Relaxed structures: ZrTiTe4

A uniaxial stress strained ZrTiTe4 along [001]. Positive strain is tensile. The atoms and the rest of the lattice relaxed, so that the only stress is the imposed one.

ZrTiTe4 (P2/m), relaxed in LDA (Quantum ESPRESSO):
{"group": "P2/m", "cell": {"a": 6.387, "b": 3.755, "c": 6.549, "beta": 90.24}, "sites": [["Te", "2m", 0.2691, 0, 0.3446], ["Te", "2n", 0.2795, 0.5, 0.823], ["Ti", "1f", 0, 0.5, 0.5], ["Zr", "1a", 0, 0, 0]]}

ZrTiTe4 (P2/m), -2% uniaxial strain along [001], relaxed in r2SCAN+D3(BJ) (VASP):
{"group": "P2/m", "cell": {"a": 6.603, "b": 3.904, "c": 6.626, "beta": 90.48}, "sites": [["Te", "2m", 0.3436, 0, 0.7416], ["Te", "2n", 0.1766, 0.5, 0.2677], ["Ti", "1e", 0.5, 0.5, 0], ["Zr", "1a", 0, 0, 0]]}

ZrTiTe4 (P2/m), -2% uniaxial strain along [001], relaxed in rev-vdW-DF2 (VASP):
{"group": "P2/m", "cell": {"a": 6.554, "b": 3.862, "c": 6.593, "beta": 90.4}, "sites": [["Te", "2m", 0.3434, 0, 0.7356], ["Te", "2n", 0.1763, 0.5, 0.2742], ["Ti", "1e", 0.5, 0.5, 0], ["Zr", "1a", 0, 0, 0]]}

ZrTiTe4 (P2/m), -2% uniaxial strain along [001], relaxed in LDA (SIESTA):
{"group": "P2/m", "cell": {"a": 6.463, "b": 3.806, "c": 6.464, "beta": 90.35}, "sites": [["Te", "2m", 0.3438, 0, 0.732], ["Te", "2n", 0.1765, 0.5, 0.2779], ["Ti", "1e", 0.5, 0.5, 0], ["Zr", "1a", 0, 0, 0]]}

ZrTiTe4 (P2/m), -1% uniaxial strain along [001], relaxed in r2SCAN+D3(BJ) (VASP):
{"group": "P2/m", "cell": {"a": 6.611, "b": 3.896, "c": 6.67, "beta": 90.23}, "sites": [["Te", "2m", 0.2579, 0, 0.6562], ["Te", "2n", 0.2673, 0.5, 0.1767], ["Ti", "1f", 0, 0.5, 0.5], ["Zr", "1a", 0, 0, 0]]}

ZrTiTe4 (P2/m), -1% uniaxial strain along [001], relaxed in rev-vdW-DF2 (VASP):
{"group": "P2/m", "cell": {"a": 6.579, "b": 3.853, "c": 6.621, "beta": 90.14}, "sites": [["Te", "2m", 0.2639, 0, 0.6564], ["Te", "2n", 0.2738, 0.5, 0.1764], ["Ti", "1f", 0, 0.5, 0.5], ["Zr", "1a", 0, 0, 0]]}

ZrTiTe4 (P2/m), -1% uniaxial strain along [001], relaxed in LDA (SIESTA):
{"group": "P2/m", "cell": {"a": 6.45, "b": 3.796, "c": 6.529, "beta": 90.06}, "sites": [["Te", "2m", 0.2675, 0, 0.656], ["Te", "2n", 0.2775, 0.5, 0.1765], ["Ti", "1f", 0, 0.5, 0.5], ["Zr", "1a", 0, 0, 0]]}

ZrTiTe4 (P2/m), +1% uniaxial strain along [001], relaxed in r2SCAN+D3(BJ) (VASP):
{"group": "P2/m", "cell": {"a": 6.582, "b": 3.88, "c": 6.805, "beta": 90.21}, "sites": [["Te", "2m", 0.257, 0, 0.3438], ["Te", "2n", 0.2665, 0.5, 0.8229], ["Ti", "1f", 0, 0.5, 0.5], ["Zr", "1a", 0, 0, 0]]}

ZrTiTe4 (P2/m), +1% uniaxial strain along [001], relaxed in rev-vdW-DF2 (VASP):
{"group": "P2/m", "cell": {"a": 6.55, "b": 3.835, "c": 6.754, "beta": 90.33}, "sites": [["Te", "2m", 0.263, 0, 0.3437], ["Te", "2n", 0.273, 0.5, 0.8232], ["Ti", "1f", 0, 0.5, 0.5], ["Zr", "1a", 0, 0, 0]]}

ZrTiTe4 (P2/m), +1% uniaxial strain along [001], relaxed in LDA (SIESTA):
{"group": "P2/m", "cell": {"a": 6.422, "b": 3.778, "c": 6.661, "beta": 90.42}, "sites": [["Te", "2m", 0.2666, 0, 0.3441], ["Te", "2n", 0.2767, 0.5, 0.8232], ["Ti", "1f", 0, 0.5, 0.5], ["Zr", "1a", 0, 0, 0]]}

ZrTiTe4 (P2/m), +2% uniaxial strain along [001], relaxed in r2SCAN+D3(BJ) (VASP):
{"group": "P2/m", "cell": {"a": 6.568, "b": 3.871, "c": 6.872, "beta": 90.41}, "sites": [["Te", "2m", 0.2565, 0, 0.3437], ["Te", "2n", 0.2661, 0.5, 0.8226], ["Ti", "1f", 0, 0.5, 0.5], ["Zr", "1a", 0, 0, 0]]}

ZrTiTe4 (P2/m), +2% uniaxial strain along [001], relaxed in rev-vdW-DF2 (VASP):
{"group": "P2/m", "cell": {"a": 6.537, "b": 3.827, "c": 6.821, "beta": 90.55}, "sites": [["Te", "2m", 0.2625, 0, 0.3437], ["Te", "2n", 0.2725, 0.5, 0.823], ["Ti", "1f", 0, 0.5, 0.5], ["Zr", "1a", 0, 0, 0]]}

ZrTiTe4 (P2/m), +2% uniaxial strain along [001], relaxed in LDA (Quantum ESPRESSO):
{"group": "P2/m", "cell": {"a": 6.36, "b": 3.739, "c": 6.679, "beta": 90.64}, "sites": [["Te", "2m", 0.2681, 0, 0.3445], ["Te", "2n", 0.2786, 0.5, 0.8224], ["Ti", "1f", 0, 0.5, 0.5], ["Zr", "1a", 0, 0, 0]]}

ZrTiTe4 (P2/m), +2% uniaxial strain along [001], other dimensions held, relaxed in r2SCAN+D3(BJ) (VASP):
{"group": "P2/m", "cell": {"a": 6.598, "b": 3.887, "c": 6.872, "beta": 90.01}, "sites": [["Te", "2m", 0.2552, 0, 0.3425], ["Te", "2n", 0.2646, 0.5, 0.8214], ["Ti", "1f", 0, 0.5, 0.5], ["Zr", "1a", 0, 0, 0]]}

ZrTiTe4 (P2/m), +2% uniaxial strain along [001], other dimensions held, relaxed in rev-vdW-DF2 (VASP):
{"group": "P2/m", "cell": {"a": 6.564, "b": 3.844, "c": 6.821, "beta": 90.12}, "sites": [["Te", "2m", 0.2612, 0, 0.3424], ["Te", "2n", 0.2711, 0.5, 0.8217], ["Ti", "1f", 0, 0.5, 0.5], ["Zr", "1a", 0, 0, 0]]}

ZrTiTe4 (P2/m), +2% uniaxial strain along [001], other dimensions held, relaxed in LDA (SIESTA):
{"group": "P2/m", "cell": {"a": 6.436, "b": 3.786, "c": 6.726, "beta": 90.19}, "sites": [["Te", "2m", 0.2649, 0, 0.3428], ["Te", "2n", 0.2748, 0.5, 0.8216], ["Ti", "1f", 0, 0.5, 0.5], ["Zr", "1a", 0, 0, 0]]}
